Relaxed structures: MgScPt4Si2

In MgScPt4Si2, every Si atom was replaced by Ga or Ge. Each began in the structure of MgScPt4Si2, and the atoms and the lattice relaxed within its symmetry.

MgScPt4Si2 (Amm2), relaxed in PBEsol (VASP):
{"group": "Amm2", "cell": {"a": 6.992, "b": 3.531, "c": 10.033}, "sites": [["Mg", "2b", 0.5, 0, 0.0811], ["Pt", "4c", 0.2031, 0, 0.6806], ["Pt", "4c", 0.2971, 0, 0.4071], ["Sc", "2a", 0, 0, 0.999], ["Si", "2a", 0, 0, 0.2789], ["Si", "2b", 0.5, 0, 0.8068]]}

MgScPt4Ga2 (Amm2), relaxed in PBEsol (VASP):
{"group": "Amm2", "cell": {"a": 7.195, "b": 3.281, "c": 10.828}, "sites": [["Ga", "2a", 0, 0, 0.2878], ["Ga", "2b", 0.5, 0, 0.7972], ["Mg", "2b", 0.5, 0, 0.0721], ["Pt", "4c", 0.2064, 0, 0.6695], ["Pt", "4c", 0.2927, 0, 0.4165], ["Sc", "2a", 0, 0, 0.012]]}

MgScPt4Ge2 (Amm2), relaxed in PBEsol (VASP):
{"group": "Amm2", "cell": {"a": 7.112, "b": 3.509, "c": 10.373}, "sites": [["Ge", "2a", 0, 0, 0.285], ["Ge", "2b", 0.5, 0, 0.8003], ["Mg", "2b", 0.5, 0, 0.0752], ["Pt", "4c", 0.2019, 0, 0.6738], ["Pt", "4c", 0.2966, 0, 0.4137], ["Sc", "2a", 0, 0, 0.0058]]}

MgScPt4Ga2 (Amm2), held on the lattice of MgScPt4Si2, relaxed in r2SCAN (VASP):
{"group": "Amm2", "cell": {"a": 7.005, "b": 3.546, "c": 10.122}, "sites": [["Ga", "2a", 0, 0, 0.2817], ["Ga", "2b", 0.5, 0, 0.8031], ["Mg", "2b", 0.5, 0, 0.0809], ["Pt", "4c", 0.204, 0, 0.6726], ["Pt", "4c", 0.297, 0, 0.4145], ["Sc", "2a", 0, 0, 0.0013]]}

MgScPt4Ga2 (Amm2), held on the lattice of MgScPt4Si2, relaxed in PBEsol (VASP):
{"group": "Amm2", "cell": {"a": 6.992, "b": 3.531, "c": 10.033}, "sites": [["Ga", "2a", 0, 0, 0.2817], ["Ga", "2b", 0.5, 0, 0.8031], ["Mg", "2b", 0.5, 0, 0.0824], ["Pt", "4c", 0.2031, 0, 0.6725], ["Pt", "4c", 0.297, 0, 0.4144], ["Sc", "2a", 0, 0, 0.0002]]}
